Relaxed structures: PdNi

Biaxial strain was applied to PdNi in the (10-10) plane. Positive strain is tensile. The atoms and the rest of the lattice relaxed, so that the only stress is the imposed one.

PdNi (P-6m2), spin-polarized, relaxed in AM05 (Quantum ESPRESSO):
{"group": "P-6m2", "cell": {"a": 2.656, "c": 4.172}, "sites": [["Ni", "1a", 0, 0, 0], ["Pd", "1d", "1/3", "2/3", 0.5]]}

PdNi (P-6m2), +0.75% biaxial strain in the (10-10) plane, spin-polarized, relaxed in PBEsol (GPAW):
{"group": "Amm2", "cell": {"a": 4.205, "b": 2.681, "c": 4.572}, "sites": [["Ni", "2a", 0, 0, 0.6686], ["Pd", "2b", 0.5, 0, 0.3314]]}

PdNi (P-6m2), +0.75% biaxial strain in the (10-10) plane, spin-polarized, relaxed in AM05 (Quantum ESPRESSO):
{"group": "Amm2", "cell": {"a": 4.204, "b": 2.676, "c": 4.567}, "sites": [["Ni", "2a", 0, 0, 0.6684], ["Pd", "2b", 0.5, 0, 0.3316]]}

PdNi (P-6m2), +1.5% biaxial strain in the (10-10) plane, spin-polarized, relaxed in PBEsol (GPAW):
{"group": "Amm2", "cell": {"a": 4.237, "b": 2.7, "c": 4.538}, "sites": [["Ni", "2a", 0, 0, 0.6706], ["Pd", "2b", 0.5, 0, 0.3294]]}

PdNi (P-6m2), +1.5% biaxial strain in the (10-10) plane, spin-polarized, relaxed in AM05 (Quantum ESPRESSO):
{"group": "Amm2", "cell": {"a": 4.235, "b": 2.696, "c": 4.534}, "sites": [["Ni", "2a", 0, 0, 0.3298], ["Pd", "2b", 0.5, 0, 0.6702]]}

PdNi (P-6m2), +2.25% biaxial strain in the (10-10) plane, spin-polarized, relaxed in PBEsol (GPAW):
{"group": "Amm2", "cell": {"a": 4.268, "b": 2.72, "c": 4.505}, "sites": [["Ni", "2a", 0, 0, 0.6725], ["Pd", "2b", 0.5, 0, 0.3275]]}

PdNi (P-6m2), +2.25% biaxial strain in the (10-10) plane, spin-polarized, relaxed in AM05 (Quantum ESPRESSO):
{"group": "Amm2", "cell": {"a": 4.266, "b": 2.716, "c": 4.504}, "sites": [["Ni", "2a", 0, 0, 0.3281], ["Pd", "2b", 0.5, 0, 0.6719]]}

PdNi (P-6m2), +2.25% biaxial strain in the (10-10) plane, other dimensions held, spin-polarized, relaxed in PBEsol (GPAW):
{"group": "Amm2", "cell": {"a": 4.268, "b": 2.72, "c": 4.608}, "sites": [["Ni", "2a", 0, 0, 0.6694], ["Pd", "2b", 0.5, 0, 0.3306]]}

PdNi (P-6m2), +2.25% biaxial strain in the (10-10) plane, other dimensions held, spin-polarized, relaxed in AM05 (Quantum ESPRESSO):
{"group": "Amm2", "cell": {"a": 4.266, "b": 2.716, "c": 4.6}, "sites": [["Ni", "2a", 0, 0, 0.3308], ["Pd", "2b", 0.5, 0, 0.6692]]}
